Relaxed structures: Ga4NAsSb2

In Ga4NAsSb2, every Ga atom was replaced by B, Al or In. Each began in the structure of Ga4NAsSb2, and the atoms and the lattice relaxed within its symmetry.

Al4NAsSb2 (R3m), held on the lattice of Ga4NAsSb2, relaxed in LDA (VASP):
{"group": "R3m", "cell": {"a": 3.936, "c": 39.394}, "sites": [["Al", "3a", 0, 0, 0.0121], ["Al", "3a", 0, 0, 0.2491], ["Al", "3a", 0, 0, 0.4996], ["Al", "3a", 0, 0, 0.7353], ["As", "3a", 0, 0, 0.1875], ["N", "3a", 0, 0, 0.6883], ["Sb", "3a", 0, 0, 0.433], ["Sb", "3a", 0, 0, 0.9451]]}
